Relaxed structures: ZrPd2Au

In ZrPd2Au, one Pd atom in 16 was replaced by Cu or Ag. All runs used one cell of 32 atoms, in which the atoms and the lattice relaxed.

ZrPd2Au (I4/mmm), relaxed in PBEsol:
{"group": "I4/mmm", "cell": {"a": 4.028, "c": 8.047}, "sites": [["Au", "2b", 0, 0, 0.5], ["Pd", "4d", 0, 0.5, 0.25], ["Zr", "2a", 0, 0, 0]]}

ZrPd2Au (I4/mmm), relaxed in HSE06:
{"group": "I4/mmm", "cell": {"a": 4.056, "c": 8.094}, "sites": [["Au", "2b", 0, 0, 0.5], ["Pd", "4d", 0, 0.5, 0.25], ["Zr", "2a", 0, 0, 0]]}

ZrPd2Au (I4/mmm), relaxed in HISS:
{"group": "I4/mmm", "cell": {"a": 4.054, "c": 8.074}, "sites": [["Au", "2b", 0, 0, 0.5], ["Pd", "4d", 0, 0.5, 0.25], ["Zr", "2a", 0, 0, 0]]}

Cu substituting for Pd in ZrPd2Au (I4/mmm), 1 in 16, relaxed in r2SCAN:
{"group": "I-4m2", "cell": {"a": 8.092, "c": 16.277}, "sites": [["Au", "8i", 0, 0.2514, 0.1255], ["Au", "8i", 0, 0.2559, 0.6264], ["Cu", "2d", 0, 0.5, 0.75], ["Pd", "2a", 0, 0, 0], ["Pd", "2b", 0, 0, 0.5], ["Pd", "2c", 0, 0.5, 0.25], ["Pd", "4e", 0, 0, 0.2502], ["Pd", "4f", 0, 0.5, 0.0006], ["Pd", "8g", 0.2493, 0.2493, 0.5], ["Pd", "8h", 0.2464, 0.2536, 0.75], ["Zr", "8i", 0, 0.2472, 0.8764], ["Zr", "8i", 0, 0.2479, 0.375]]}

Cu substituting for Pd in ZrPd2Au (I4/mmm), 1 in 16, relaxed in PBEsol:
{"group": "I-4m2", "cell": {"a": 8.033, "c": 16.132}, "sites": [["Au", "8i", 0, 0.2512, 0.1253], ["Au", "8i", 0, 0.2554, 0.6262], ["Cu", "2d", 0, 0.5, 0.75], ["Pd", "2a", 0, 0, 0], ["Pd", "2b", 0, 0, 0.5], ["Pd", "2c", 0, 0.5, 0.25], ["Pd", "4e", 0, 0, 0.2502], ["Pd", "4f", 0, 0.5, 0.0004], ["Pd", "8g", 0.2494, 0.2494, 0.5], ["Pd", "8h", 0.2467, 0.2533, 0.75], ["Zr", "8i", 0, 0.2474, 0.8762], ["Zr", "8i", 0, 0.2482, 0.3749]]}

Cu substituting for Pd in ZrPd2Au (I4/mmm), 1 in 16, relaxed in HSE06:
{"group": "I-4m2", "cell": {"a": 8.085, "c": 16.247}, "sites": [["Au", "8i", 0, 0.2514, 0.1254], ["Au", "8i", 0, 0.2559, 0.6261], ["Cu", "2d", 0, 0.5, 0.75], ["Pd", "2a", 0, 0, 0], ["Pd", "2b", 0, 0, 0.5], ["Pd", "2c", 0, 0.5, 0.25], ["Pd", "4e", 0, 0, 0.2502], ["Pd", "4f", 0, 0.5, 0.0006], ["Pd", "8g", 0.2493, 0.2493, 0.5], ["Pd", "8h", 0.2465, 0.2535, 0.75], ["Zr", "8i", 0, 0.2465, 0.8768], ["Zr", "8i", 0, 0.2478, 0.3748]]}

Cu substituting for Pd in ZrPd2Au (I4/mmm), 1 in 16, relaxed in HISS:
{"group": "I-4m2", "cell": {"a": 8.08, "c": 16.209}, "sites": [["Au", "8i", 0, 0.2513, 0.1255], ["Au", "8i", 0, 0.256, 0.6261], ["Cu", "2d", 0, 0.5, 0.75], ["Pd", "2a", 0, 0, 0], ["Pd", "2b", 0, 0, 0.5], ["Pd", "2c", 0, 0.5, 0.25], ["Pd", "4e", 0, 0, 0.2503], ["Pd", "4f", 0, 0.5, 0.0006], ["Pd", "8g", 0.2494, 0.2494, 0.5], ["Pd", "8h", 0.2464, 0.2536, 0.75], ["Zr", "8i", 0, 0.2465, 0.8769], ["Zr", "8i", 0, 0.2478, 0.3748]]}

Ag substituting for Pd in ZrPd2Au (I4/mmm), 1 in 16, relaxed in r2SCAN:
{"group": "I-4m2", "cell": {"a": 8.109, "c": 16.343}, "sites": [["Ag", "2d", 0, 0.5, 0.75], ["Au", "8i", 0, 0.2518, 0.1252], ["Au", "8i", 0, 0.2519, 0.6244], ["Pd", "2a", 0, 0, 0], ["Pd", "2b", 0, 0, 0.5], ["Pd", "2c", 0, 0.5, 0.25], ["Pd", "4e", 0, 0, 0.2499], ["Pd", "4f", 0, 0.5, 0.0002], ["Pd", "8g", 0.2496, 0.2496, 0.5], ["Pd", "8h", 0.2496, 0.2504, 0.75], ["Zr", "8i", 0, 0.245, 0.878], ["Zr", "8i", 0, 0.2486, 0.3747]]}

Ag substituting for Pd in ZrPd2Au (I4/mmm), 1 in 16, relaxed in PBEsol:
{"group": "I-4m2", "cell": {"a": 8.05, "c": 16.192}, "sites": [["Ag", "2d", 0, 0.5, 0.75], ["Au", "8i", 0, 0.2515, 0.1252], ["Au", "8i", 0, 0.2515, 0.6244], ["Pd", "2a", 0, 0, 0], ["Pd", "2b", 0, 0, 0.5], ["Pd", "2c", 0, 0.5, 0.25], ["Pd", "4e", 0, 0, 0.2499], ["Pd", "4f", 0, 0.5, 0.0001], ["Pd", "8g", 0.2496, 0.2496, 0.5], ["Pd", "8h", 0.2496, 0.2504, 0.75], ["Zr", "8i", 0, 0.2454, 0.8777], ["Zr", "8i", 0, 0.2488, 0.3747]]}

Ag substituting for Pd in ZrPd2Au (I4/mmm), 1 in 16, relaxed in HSE06:
{"group": "I-4m2", "cell": {"a": 8.103, "c": 16.304}, "sites": [["Ag", "2d", 0, 0.5, 0.75], ["Au", "8i", 0, 0.2517, 0.1252], ["Au", "8i", 0, 0.252, 0.6243], ["Pd", "2a", 0, 0, 0], ["Pd", "2b", 0, 0, 0.5], ["Pd", "2c", 0, 0.5, 0.25], ["Pd", "4e", 0, 0, 0.2499], ["Pd", "4f", 0, 0.5, 0.0002], ["Pd", "8g", 0.2496, 0.2496, 0.5], ["Pd", "8h", 0.2495, 0.2505, 0.75], ["Zr", "8i", 0, 0.2447, 0.8782], ["Zr", "8i", 0, 0.2485, 0.3746]]}

Ag substituting for Pd in ZrPd2Au (I4/mmm), 1 in 16, relaxed in HISS:
{"group": "I-4m2", "cell": {"a": 8.099, "c": 16.267}, "sites": [["Ag", "2d", 0, 0.5, 0.75], ["Au", "8i", 0, 0.2517, 0.1252], ["Au", "8i", 0, 0.2521, 0.6244], ["Pd", "2a", 0, 0, 0], ["Pd", "2b", 0, 0, 0.5], ["Pd", "2c", 0, 0.5, 0.25], ["Pd", "4e", 0, 0, 0.2499], ["Pd", "4f", 0, 0.5, 0.0003], ["Pd", "8g", 0.2496, 0.2496, 0.5], ["Pd", "8h", 0.2493, 0.2507, 0.75], ["Zr", "8i", 0, 0.2446, 0.8783], ["Zr", "8i", 0, 0.2485, 0.3745]]}
